Relaxed structures: K2MnCl6

In K2MnCl6, a fraction x of the Cl atoms was replaced by I. Every composition used one cell of 9 atoms with 6 of these sites, and the atoms and the lattice relaxed.

K2MnCl6 (Fm-3m), spin-polarized, relaxed in r2SCAN (our DFT code):
{"group": "Fm-3m", "cell": {"a": 9.695}, "sites": [["Cl", "24e", 0, 0, 0.2349], ["K", "8c", 0.25, 0.25, 0.25], ["Mn", "4a", 0, 0, 0]]}

K2MnCl6 (Fm-3m), spin-polarized, relaxed in PBEsol (VASP):
{"group": "Fm-3m", "cell": {"a": 9.584}, "sites": [["Cl", "24e", 0, 0, 0.2354], ["K", "8c", 0.25, 0.25, 0.25], ["Mn", "4a", 0, 0, 0]]}

K2MnCl6 (Fm-3m), spin-polarized, relaxed in N12 (VASP):
{"group": "Fm-3m", "cell": {"a": 9.75}, "sites": [["Cl", "24e", 0, 0, 0.2303], ["K", "8c", 0.25, 0.25, 0.25], ["Mn", "4a", 0, 0, 0]]}

K2MnCl6 (Fm-3m), spin-polarized, relaxed in HSE06 (our DFT code):
{"group": "Fm-3m", "cell": {"a": 9.846}, "sites": [["Cl", "24e", 0, 0, 0.231], ["K", "8c", 0.25, 0.25, 0.25], ["Mn", "4a", 0, 0, 0]]}

K2MnI2Cl4 (I4/mmm), spin-polarized, unstable to distortion according to a learned potential, relaxed in PBEsol (VASP):
{"group": "I4/mmm", "cell": {"a": 7.258, "c": 9.927}, "sites": [["Cl", "8h", 0.2191, 0.2191, 0], ["I", "4e", 0, 0, 0.2697], ["K", "4d", 0, 0.5, 0.25], ["Mn", "2a", 0, 0, 0]]}

K2MnI2Cl4 (I4/mmm), spin-polarized, unstable to distortion according to a learned potential, relaxed in N12 (VASP):
{"group": "I4/mmm", "cell": {"a": 7.361, "c": 10.213}, "sites": [["Cl", "8h", 0.2147, 0.2147, 0], ["I", "4e", 0, 0, 0.2623], ["K", "4d", 0, 0.5, 0.25], ["Mn", "2a", 0, 0, 0]]}

K2MnI2Cl4 (I4/mmm), spin-polarized, unstable to distortion according to a learned potential, relaxed in HSE06 (our DFT code):
{"group": "I4/mmm", "cell": {"a": 7.414, "c": 10.445}, "sites": [["Cl", "8h", 0.2167, 0.2167, 0], ["I", "4e", 0, 0, 0.2616], ["K", "4d", 0, 0.5, 0.25], ["Mn", "2a", 0, 0, 0]]}

K2MnI3Cl3 (Fmm2), spin-polarized, unstable to distortion according to a learned potential, relaxed in PBEsol (VASP):
{"group": "Fmm2", "cell": {"a": 10.224, "b": 10.343, "c": 10.613}, "sites": [["Cl", "4a", 0, 0, 0.2275], ["Cl", "8d", 0.219, 0, 0.0109], ["I", "4a", 0, 0, 0.7611], ["I", "8c", 0, 0.2409, 0.4968], ["K", "8b", 0.25, 0.25, 0.2413], ["Mn", "4a", 0, 0, 0.0135]]}

K2MnI3Cl3 (Fmm2), spin-polarized, unstable to distortion according to a learned potential, relaxed in N12 (VASP):
{"group": "Fmm2", "cell": {"a": 10.321, "b": 10.656, "c": 10.842}, "sites": [["Cl", "4a", 0, 0, 0.2211], ["Cl", "8d", 0.2151, 0, 0.01], ["I", "4a", 0, 0, 0.7665], ["I", "8c", 0, 0.2495, 0.4988], ["K", "8b", 0.25, 0.25, 0.2408], ["Mn", "4a", 0, 0, 0.0132]]}

K2MnI3Cl3 (Fmm2), spin-polarized, unstable to distortion according to a learned potential, relaxed in HSE06 (our DFT code):
{"group": "Fmm2", "cell": {"a": 10.526, "b": 10.735, "c": 10.874}, "sites": [["Cl", "4a", 0, 0, 0.2274], ["Cl", "8d", 0.2149, 0, 0.0114], ["I", "4a", 0, 0, 0.7625], ["I", "8c", 0, 0.2439, 0.4966], ["K", "8b", 0.25, 0.25, 0.2395], ["Mn", "4a", 0, 0, 0.0153]]}

K2MnI5Cl (I4mm), spin-polarized, unstable to distortion according to a learned potential, relaxed in PBEsol (VASP):
{"group": "I4mm", "cell": {"a": 7.765, "c": 10.466}, "sites": [["Cl", "2a", 0, 0, 0.2231], ["I", "2a", 0, 0, 0.7574], ["I", "8c", 0.2437, 0.2437, 0.0023], ["K", "4b", 0, 0.5, 0.2508], ["Mn", "2a", 0, 0, 0.0089]]}

K2MnI5Cl (I4mm), spin-polarized, unstable to distortion according to a learned potential, relaxed in N12 (VASP):
{"group": "I4mm", "cell": {"a": 7.913, "c": 10.653}, "sites": [["Cl", "2a", 0, 0, 0.217], ["I", "2a", 0, 0, 0.7624], ["I", "8c", 0.2379, 0.2379, 0.0028], ["K", "4b", 0, 0.5, 0.2506], ["Mn", "2a", 0, 0, 0.0084]]}

K2MnI5Cl (I4mm), spin-polarized, unstable to distortion according to a learned potential, relaxed in HSE06 (our DFT code):
{"group": "I4mm", "cell": {"a": 8.025, "c": 10.769}, "sites": [["Cl", "2a", 0, 0, 0.2227], ["I", "2a", 0, 0, 0.7594], ["I", "8c", 0.2411, 0.2411, 0.0016], ["K", "4b", 0, 0.5, 0.2502], ["Mn", "2a", 0, 0, 0.0108]]}

K2MnI6 (Fm-3m), spin-polarized, unstable to distortion according to a learned potential, relaxed in PBEsol (VASP):
{"group": "Fm-3m", "cell": {"a": 10.966}, "sites": [["I", "24e", 0, 0, 0.2429], ["K", "8c", 0.25, 0.25, 0.25], ["Mn", "4a", 0, 0, 0]]}

K2MnI6 (Fm-3m), spin-polarized, unstable to distortion according to a learned potential, relaxed in N12 (VASP):
{"group": "Fm-3m", "cell": {"a": 11.162}, "sites": [["I", "24e", 0, 0, 0.2372], ["K", "8c", 0.25, 0.25, 0.25], ["Mn", "4a", 0, 0, 0]]}

K2MnI6 (Fm-3m), spin-polarized, unstable to distortion according to a learned potential, relaxed in HSE06 (our DFT code):
{"group": "Fm-3m", "cell": {"a": 11.343}, "sites": [["I", "24e", 0, 0, 0.2401], ["K", "8c", 0.25, 0.25, 0.25], ["Mn", "4a", 0, 0, 0]]}
